Lu2Ni2Sn (P4/mbm)

Lu2Ni2Sn was modelled from La2Ni2Sn (P4/mbm) by replacing La by Lu.

How was it computed?
The geometry is from r2SCAN (VASP, 500 eV cutoff) under symmetry constraints. Single-point runs followed with the hybrid HSE06 (VASP). Values from PBEsol (VASP) and the machine-learned potential PET-OMat-S follow a separate relaxation.

Computing times, on virtual CPUs of a shared Intel Xeon server
Method | k-points | One run
r2SCAN (VASP) | 4×4×8 | not given
r2SCAN (GPAW) | 4×4×8 | 4.9 min on 8 CPUs
PBEsol (VASP) | 4×4×8 | not given
MS0 (VASP) | 4×4×8 | not given
HSE06 (VASP) | 4×4×8 | not given
PET-OMat-S | n/a | under 1 s on 1 CPU
One run is the wall time to compute the 10-atom cell from scratch, at fixed geometry with those k-points, plus any analysis of its bands, orbitals and charges, which differs between methods. HSE06 (VASP) takes its exact exchange from every second k-point along each axis.

The properties listed below are for a state with no moment on Ni. HSE06 tends to make a metal's bands too wide and its moments too large, so a GGA is often nearer to measurement. The density of states is a broadened average over interpolated bands, and can be 20% or more from the value at the Fermi level itself.

What does the calculation predict?
Property | r2SCAN | HSE06 | PBEsol | PET-OMat-S
Formation energy (eV/atom) | −0.601 | n/a | −0.623 | −0.631
Volume per atom (Å³) | 18.54 | n/a | 18.10 | 18.69
Bulk modulus (GPa) | n/a | n/a | n/a | 94
Density of states within 0.4 eV of E_F (states/eV per atom) | 0.59 | 0.38 | 0.62 | n/a

It has no band gap in r2SCAN, and the states at the Fermi level are mainly Ni d and Lu d. It has none in HSE06 either.

What is known of its stability?
At 0 K, PET-OMat-S finds no imaginary vibration in a supercell of 20 atoms.

Where are the atoms?
data_Lu2Ni2Sn
_symmetry_space_group_name_H-M 'P4/mbm'
_symmetry_Int_Tables_number 127
_cell_length_a 7.21
_cell_length_b 7.21
_cell_length_c 3.566
_cell_angle_alpha 90
_cell_angle_beta 90
_cell_angle_gamma 90
loop_
_atom_site_label
_atom_site_fract_x
_atom_site_fract_y
_atom_site_fract_z
Ni1 0.1217 0.3783 0.5
Sn1 0 0 0.5
Lu1 0.3272 0.1728 0